Crystal record: Cs2TeCl3I3 (R3m)

The starting structure is that of Cs2SnI6 (Fm-3m), with Sn replaced by Te and half of the I replaced by Cl in one ordered arrangement.

Method
PBEsol: plane-wave DFT (VASP), gave the structure
PBE0@PBE: hybrid DFT (GPAW), at the PBEsol geometry
PET-OMat-S: machine-learned potential, relaxed for itself
r2SCAN: meta-GGA DFT (GPAW), at the PBEsol geometry

Computing times, on virtual CPUs of a shared server
Method | k-points | One run
PBEsol (VASP) | 4×4×4 | not given
r2SCAN (GPAW) | 4×4×4 | 8.7 min on 4 CPUs
PBE0@PBE (GPAW) | 2×2×2 | 2.4 min on 2 CPUs
PET-OMat-S | n/a | under 1 s on 1 CPU
One run is the wall time to compute the 9-atom cell from scratch, at fixed geometry with those k-points, plus any analysis of its bands, orbitals and charges, which differs between methods.

Spin-orbit coupling is left out of the properties listed below, though the crystal holds I and Te. The formation energy's elemental references include the I2 molecule. In PBEsol, the valence edge lies off the points of symmetry and was only roughly located, which at times puts the hole mass 10% or more off.

Structure
The crystal is trigonal, R3m (No. 160, hexagonal axes), with a = 8.020 Å, c = 18.925 Å. Its sites are Cl 9b (0.5176, 0.0352, 0.2495); Te 3a (0, 0, 0.9954); I 9b (0.1710, 0.3420, 0.0848); Cs 3a (0, 0, 0.7526), 3a (0, 0, 0.2490). Te has 3 Cl at 2.56 and 3 I at 2.92 Å.

Properties
Property | Method and value
Band gap (eV) | PBEsol gives 1.87, PBE0@PBE gives 3.17, r2SCAN gives 2.08
Formation energy (eV/atom) | PBEsol gives −1.186, PET-OMat-S gives −1.223
Volume per atom (Å³) | PBEsol gives 39.04, PET-OMat-S gives 44.14
Harmonic-mean electron mass (m_e) | PBEsol gives 0.465, r2SCAN gives 0.484
Harmonic-mean hole mass (m_e) | PBEsol gives 1.53, r2SCAN gives 1.47

In PBEsol the gap is indirect; the valence edge is mainly I p and Cl p.

Stability
At 0 K, PET-OMat-S finds a vibration that is very soft or unstable.